Relaxed structures: W3Ge2Si4

One point defect at a time was put into W3Ge2Si4: Ge-on-Si antisite (next to 5 Si and 5 W); W vacancy (next to 2 Ge and 8 Si). The perfect cell has 27 atoms. Its lattice was held, and the atoms relaxed.

A neutral Ge-on-Si antisite (next to 5 Si and 5 W) in W3Ge2Si4 (Fmm2), 27-atom cell, relaxed in PBEsol (Quantum ESPRESSO):
{"group": "Fmm2", "cell": {"a": 13.733, "b": 13.734, "c": 7.934}, "sites": [["Ge", "4a", 0, 0, 0.3322], ["Ge", "8c", 0, 0.1669, 0.8332], ["Ge", "16e", 0.1666, 0.1669, 0.3327], ["Si", "4a", 0, 0, 0.001], ["Si", "8c", 0, 0.1663, 0.5048], ["Si", "8d", 0.1666, 0, 0.8303], ["Si", "8d", 0.1683, 0, 0.5046], ["Si", "16e", 0.1668, 0.1647, 0.0027], ["W", "4a", 0, 0, 0.6663], ["W", "8c", 0, 0.1666, 0.1643], ["W", "8d", 0.1675, 0, 0.1616], ["W", "16e", 0.1667, 0.1656, 0.6654]]}

A neutral W vacancy (next to 2 Ge and 8 Si) in W3Ge2Si4 (Fmm2), 27-atom cell, relaxed in PBEsol (Quantum ESPRESSO):
{"group": "Fmm2", "cell": {"a": 13.733, "b": 13.734, "c": 7.934}, "sites": [["Ge", "8c", 0, 0.1602, 0.8267], ["Ge", "16e", 0.1661, 0.167, 0.3338], ["Si", "4a", 0, 0, 0.0086], ["Si", "4a", 0, 0, 0.3283], ["Si", "8c", 0, 0.1648, 0.5052], ["Si", "8d", 0.1623, 0, 0.5099], ["Si", "8d", 0.1688, 0, 0.829], ["Si", "16e", 0.1657, 0.1641, 0.0011], ["W", "8c", 0, 0.165, 0.1657], ["W", "8d", 0.1654, 0, 0.1631], ["W", "16e", 0.1672, 0.1658, 0.6653]]}
